Relaxed structures: Sn3GeO8

Biaxial strain was applied to Sn3GeO8 in the (001) plane. Positive strain is tensile. Indices refer to the conventional cell of the ordered crystal (C2/m). On the tetragonal axes of the simpler crystal in which Ge and Sn aren't told apart, (001) is of the type {100}. The atoms and the rest of the lattice relaxed, so that the only stress is the imposed one.

Sn3GeO8 (C2/m), +1% biaxial strain in the (001) plane, relaxed in PBEsol (VASP):
{"group": "C2/m", "cell": {"a": 9.405, "b": 6.34, "c": 4.652, "beta": 90.27}, "sites": [["Ge", "2a", 0, 0, 0], ["O", "4i", 0.1467, 0.5, 0.3204], ["O", "4i", 0.1525, 0, 0.2823], ["O", "8j", 0.0931, 0.2332, 0.8115], ["Sn", "2b", 0, 0.5, 0], ["Sn", "4f", 0.25, 0.25, 0.5]]}

Sn3GeO8 (C2/m), +2% biaxial strain in the (001) plane, relaxed in PBEsol (VASP):
{"group": "C2/m", "cell": {"a": 9.498, "b": 6.403, "c": 4.594, "beta": 90.33}, "sites": [["Ge", "2a", 0, 0, 0], ["O", "4i", 0.1487, 0.5, 0.318], ["O", "4i", 0.1532, 0, 0.2804], ["O", "8j", 0.0917, 0.2337, 0.8089], ["Sn", "2b", 0, 0.5, 0], ["Sn", "4f", 0.25, 0.25, 0.5]]}
